Relaxed structures: Li2MnNbO4

Biaxial strain was applied to Li2MnNbO4 in the (010) plane. Positive strain is tensile. Indices refer to the conventional cell of the ordered crystal (Imma). On the tetragonal axes of the simpler crystal in which Mn and Nb aren't told apart, (010) is of the type {100}. The atoms and the rest of the lattice relaxed, so that the only stress is the imposed one.

Li2MnNbO4 (Imma), spin-polarized, unstable to distortion according to a learned potential, relaxed in PBE (Quantum ESPRESSO):
{"group": "Imma", "cell": {"a": 5.869, "b": 6.156, "c": 8.958}, "sites": [["Li", "4b", 0, 0, 0.5], ["Li", "4c", 0.25, 0.25, 0.25], ["Mn", "4a", 0, 0, 0], ["Nb", "4d", 0.25, 0.25, 0.75], ["O", "8h", 0, 0.0018, 0.2534], ["O", "8i", 0.2498, 0.25, 0.5254]]}

Li2MnNbO4 (Imma), -0.75% biaxial strain in the (010) plane, spin-polarized, relaxed in PBE (Quantum ESPRESSO):
{"group": "Imma", "cell": {"a": 5.825, "b": 6.189, "c": 8.891}, "sites": [["Li", "4b", 0, 0, 0.5], ["Li", "4c", 0.25, 0.25, 0.25], ["Mn", "4a", 0, 0, 0], ["Nb", "4d", 0.25, 0.25, 0.75], ["O", "8h", 0, 0.0017, 0.2539], ["O", "8i", 0.2494, 0.25, 0.5239]]}

Li2MnNbO4 (Imma), +0.75% biaxial strain in the (010) plane, spin-polarized, relaxed in PBE (Quantum ESPRESSO):
{"group": "Imma", "cell": {"a": 5.913, "b": 6.125, "c": 9.025}, "sites": [["Li", "4b", 0, 0, 0.5], ["Li", "4c", 0.25, 0.25, 0.25], ["Mn", "4a", 0, 0, 0], ["Nb", "4d", 0.25, 0.25, 0.75], ["O", "8h", 0, 0.0019, 0.253], ["O", "8i", 0.2498, 0.25, 0.9731]]}

Li2MnNbO4 (Imma), +1.5% biaxial strain in the (010) plane, spin-polarized, relaxed in PBE (Quantum ESPRESSO):
{"group": "Imma", "cell": {"a": 5.957, "b": 6.094, "c": 9.092}, "sites": [["Li", "4b", 0, 0, 0.5], ["Li", "4c", 0.25, 0.25, 0.25], ["Mn", "4a", 0, 0, 0], ["Nb", "4d", 0.25, 0.25, 0.75], ["O", "8h", 0, 0.0019, 0.2525], ["O", "8i", 0.2494, 0.25, 0.9716]]}

Li2MnNbO4 (Imma), +1.5% biaxial strain in the (010) plane, other dimensions held, spin-polarized, relaxed in PBE (Quantum ESPRESSO):
{"group": "Imma", "cell": {"a": 5.957, "b": 6.156, "c": 9.092}, "sites": [["Li", "4b", 0, 0, 0.5], ["Li", "4c", 0.25, 0.25, 0.25], ["Mn", "4a", 0, 0, 0], ["Nb", "4d", 0.25, 0.25, 0.75], ["O", "8h", 0, 0.0003, 0.2524], ["O", "8i", 0.2486, 0.25, 0.9716]]}
